Hexagonal PbRhO3 from first principles

This crystal was derived from BaIrO3 (P63/mmc) by replacing Ir by Rh, then replacing Ba by Pb.

VASP relaxed the cell in r2SCAN, with PBE PAW potentials (O, Rh_pv, Pb_d), a 520 eV cutoff, Gaussian smearing of 0.1 eV. A copy was also relaxed with the hybrid HSE06 (our DFT code) and PBEsol (VASP).

Computing times, on virtual CPUs of a shared AMD EPYC server
Method | k-points | One run
r2SCAN (VASP) | 7×7×7 | not given
PBEsol (VASP) | 7×7×7 | not given
MS-B86bl (VASP) | 7×7×7 | not given
TPSS (VASP) | 7×7×7 | not given
HSE06 (our DFT code) | 7×7×7 | 42 s on 6 CPUs
PBEsol+DMFT (w2dynamics) | 8×8×8 | not given
One run is the wall time to compute the 10-atom cell from scratch, at fixed geometry with those k-points, plus any analysis of its bands, orbitals and charges, which differs between methods. DMFT's k-points and times are for primitive cells, which can have fewer atoms, and one run covers its bands and all the iterations of its loop.

A machine-learned potential finds that this structure, once disturbed, distorts and gains at least 108 meV per atom. Optical values are for the mean permittivity over polarisations, from direct transitions, broadened by 0.1 eV or more, and lack excitons, local fields and phonons. They have a k-mesh of their own (10×10×10), which can leave them a few per cent off. Free electrons have Gaussian fillings of 0.2 eV here, and an assumed damping of 0.1 eV. In tests on known metals, the reflectance of orange or red light was typically 5 points off, but up to 30 in coloured ones such as copper and gold. In tests on known crystals, the index and extinction at 193 nm were typically 0.1 off, and at times 0.6. HSE06 tends to make a metal's bands too wide and its moments too large, so a GGA is often nearer to measurement. The density of states is a broadened average over interpolated bands, and can be 20% or more from the value at the Fermi level itself.

The crystal is hexagonal (P63/mmc). Its primitive cell in POSCAR format:
PbRhO3
1.0
5.5582 0 0
-2.7791 4.8136 0
0 0 5.003
O Pb Rh
6 2 2
Direct
0.838 0.6759 0.25
0.162 0.3241 0.75
0.162 0.838 0.75
0.838 0.162 0.25
0.3241 0.162 0.25
0.6759 0.838 0.75
0.3333 0.6667 0.25
0.6667 0.3333 0.75
0 0 0
0 0 0.5

Property | r2SCAN | HSE06 | PBEsol
Formation energy (eV/atom) | −0.915 | −0.663 | −0.854
Volume per atom (Å³) | 13.39 | 13.30 | 13.12
Reflectance at 589 nm (%) | 23.5 | n/a | 25.8
Refractive index at 589 nm | 2.65 | n/a | 2.79
Extinction coefficient at 193 nm | 2.23 | n/a | 2.21
Density of states at E_F (states/eV per atom) | 0.55 | 0.41 | 0.55

It has no band gap in r2SCAN, and the states at the Fermi level are mainly Rh d and O p. It has none in HSE06 either. In GPAW, PBEsol gives a formation energy of −0.756 eV/atom (while in VASP it gives −0.854 eV/atom). Local-orbital vdW-DF2 in the program SIESTA disagrees on the volume per atom, giving 15.05 Å³. Dynamical mean-field theory (PBEsol+DMFT in w2dynamics; U = 4.5 eV and J = 0.67 eV on Rh d; a static U of 8 eV on O p) describes the paramagnet at 600 K. Such results depend on U and J, and some true Mott insulators stay metals. The paramagnet is a Fermi liquid. It has a mass enhancement of 1.2 and no large unscreened d moment.

At 0 K, PBEsol finds it unstable, with imaginary vibration at the zone centre (down to 149i cm⁻¹).